Relaxed structures: SbTe

In SbTe, one Te atom in 18 (site 3 of 3) was replaced by P, Cl or I. All runs used one cell of 36 atoms, in which the atoms and the lattice relaxed.

SbTe (P-3m1), relaxed in PBE+D3(BJ) (VASP):
{"group": "P-3m1", "cell": {"a": 4.29, "c": 23.376}, "sites": [["Sb", "2c", 0, 0, 0.1272], ["Sb", "2d", "1/3", "2/3", 0.4665], ["Sb", "2d", "1/3", "2/3", 0.7065], ["Te", "2c", 0, 0, 0.3671], ["Te", "2d", "1/3", "2/3", 0.2106], ["Te", "2d", "1/3", "2/3", 0.946]]}

P substituting for Te (site 3 of 3) in SbTe (P-3m1), 1 in 18, relaxed in PBE+D3(BJ) (VASP):
{"group": "P31m", "cell": {"a": 7.363, "c": 23.398}, "sites": [["P", "1a", 0, 0, 0.3625], ["Sb", "1a", 0, 0, 0.1338], ["Sb", "1a", 0, 0, 0.8732], ["Sb", "2b", "1/3", "2/3", 0.1289], ["Sb", "2b", "1/3", "2/3", 0.8731], ["Sb", "3c", 0, 0.3036, 0.3002], ["Sb", "3c", 0, 0.3383, 0.5293], ["Sb", "3c", 0, 0.6674, 0.7047], ["Sb", "3c", 0, 0.6726, 0.4618], ["Te", "1a", 0, 0, 0.6301], ["Te", "2b", "1/3", "2/3", 0.3684], ["Te", "2b", "1/3", "2/3", 0.6301], ["Te", "3c", 0, 0.3307, 0.0553], ["Te", "3c", 0, 0.3333, 0.7882], ["Te", "3c", 0, 0.6611, 0.213], ["Te", "3c", 0, 0.667, 0.9472]]}

Cl substituting for Te (site 3 of 3) in SbTe (P-3m1), 1 in 18, relaxed in PBE+D3(BJ) (VASP):
{"group": "P31m", "cell": {"a": 7.428, "c": 23.334}, "sites": [["Cl", "1a", 0, 0, 0.3614], ["Sb", "1a", 0, 0, 0.1238], ["Sb", "1a", 0, 0, 0.8734], ["Sb", "2b", "1/3", "2/3", 0.1273], ["Sb", "2b", "1/3", "2/3", 0.8732], ["Sb", "3c", 0, 0.3361, 0.5329], ["Sb", "3c", 0, 0.3431, 0.2927], ["Sb", "3c", 0, 0.6675, 0.7068], ["Sb", "3c", 0, 0.6689, 0.4659], ["Te", "1a", 0, 0, 0.6329], ["Te", "2b", "1/3", "2/3", 0.367], ["Te", "2b", "1/3", "2/3", 0.6336], ["Te", "3c", 0, 0.3332, 0.0533], ["Te", "3c", 0, 0.3335, 0.7906], ["Te", "3c", 0, 0.6602, 0.2128], ["Te", "3c", 0, 0.6661, 0.9471]]}

I substituting for Te (site 3 of 3) in SbTe (P-3m1), 1 in 18, relaxed in PBE+D3(BJ) (VASP):
{"group": "P31m", "cell": {"a": 7.498, "c": 23.151}, "sites": [["I", "1a", 0, 0, 0.3654], ["Sb", "1a", 0, 0, 0.121], ["Sb", "1a", 0, 0, 0.8736], ["Sb", "2b", "1/3", "2/3", 0.1258], ["Sb", "2b", "1/3", "2/3", 0.8734], ["Sb", "3c", 0, 0.3321, 0.5359], ["Sb", "3c", 0, 0.3548, 0.2882], ["Sb", "3c", 0, 0.663, 0.4692], ["Sb", "3c", 0, 0.6664, 0.7082], ["Te", "1a", 0, 0, 0.6355], ["Te", "2b", "1/3", "2/3", 0.3654], ["Te", "2b", "1/3", "2/3", 0.6349], ["Te", "3c", 0, 0.3335, 0.7911], ["Te", "3c", 0, 0.3365, 0.0528], ["Te", "3c", 0, 0.6672, 0.9468], ["Te", "3c", 0, 0.6712, 0.2097]]}
